Relaxed structures: PbSnS2

Biaxial strain was applied to PbSnS2 in the (11-20) plane. Positive strain is tensile. Indices refer to the conventional cell of the ordered crystal (R-3m). On the cubic axes of the simpler crystal in which Sn and Pb aren't told apart, (11-20) is of the type {110}. The atoms and the rest of the lattice relaxed, so that the only stress is the imposed one.

PbSnS2 (R-3m), +0.5% biaxial strain in the (11-20) plane, relaxed in PBEsol (VASP):
{"group": "C2/m", "cell": {"a": 7.165, "b": 4.101, "c": 7.169, "beta": 109.46}, "sites": [["Pb", "2a", 0, 0, 0], ["S", "4i", 0.247, 0, 0.7413], ["Sn", "2d", 0, 0.5, 0.5]]}

PbSnS2 (R-3m), +1% biaxial strain in the (11-20) plane, relaxed in PBEsol (VASP):
{"group": "C2/m", "cell": {"a": 7.201, "b": 4.085, "c": 7.205, "beta": 109.46}, "sites": [["Pb", "2a", 0, 0, 0], ["S", "4i", 0.247, 0, 0.7413], ["Sn", "2d", 0, 0.5, 0.5]]}

PbSnS2 (R-3m), +1.5% biaxial strain in the (11-20) plane, relaxed in PBEsol (VASP):
{"group": "C2/m", "cell": {"a": 7.237, "b": 4.07, "c": 7.241, "beta": 109.46}, "sites": [["Pb", "2a", 0, 0, 0], ["S", "4i", 0.247, 0, 0.7414], ["Sn", "2d", 0, 0.5, 0.5]]}

PbSnS2 (R-3m), +1.5% biaxial strain in the (11-20) plane, other dimensions held, relaxed in PBEsol (VASP):
{"group": "C2/m", "cell": {"a": 7.237, "b": 4.116, "c": 7.241, "beta": 109.46}, "sites": [["Pb", "2a", 0, 0, 0], ["S", "4i", 0.2471, 0, 0.7416], ["Sn", "2d", 0, 0.5, 0.5]]}
